Computed properties of ZrPtSe2Te2 (P2/m)

The starting structure is that of ZrTiSe4 (P2/m), with half of the Se replaced by Te and Ti replaced by Pt in one ordered arrangement.

How was it computed?
We optimised the atoms and lattice with plane-wave PBE+D3(BJ) in GPAW, keeping the symmetry.

Computing times, on virtual CPUs of a shared server
Method | k-points | One run
PBE+D3(BJ) (GPAW) | 6×10×6 | 3.9 min on 6 CPUs
r2SCAN+rVV10 (VASP) | 6×10×6 | not given
One run is the wall time to compute the 6-atom cell from scratch, at fixed geometry with those k-points, plus any analysis of its bands, orbitals and charges, which differs between methods.

A machine-learned potential finds that this structure, once disturbed, distorts and gains at least 50 meV per atom. The density of states is a broadened average over interpolated bands, and can be 20% or more from the value at the Fermi level itself.

Where are the atoms?
{"space_group": "P2/m (No. 10)", "abc_angstrom": [6.077, 3.796, 6.716], "angles": [90, 108.47, 90], "sites": [["Se", "2m", 0.2479, 0, 0.7484], ["Zr", "1e", 0.5, 0.5, 0], ["Te", "2n", 0.2314, 0.5, 0.2829], ["Pt", "1a", 0, 0, 0]]}

What does the calculation predict?
Formation energy (eV/atom): PBE+D3(BJ) gives −0.647
Volume per atom (Å³): PBE+D3(BJ) gives 24.49
Density of states at E_F (states/eV per atom): PBE+D3(BJ) gives 0.32

It has no band gap in PBE+D3(BJ), and the states at the Fermi level are mainly Te p and Pt d.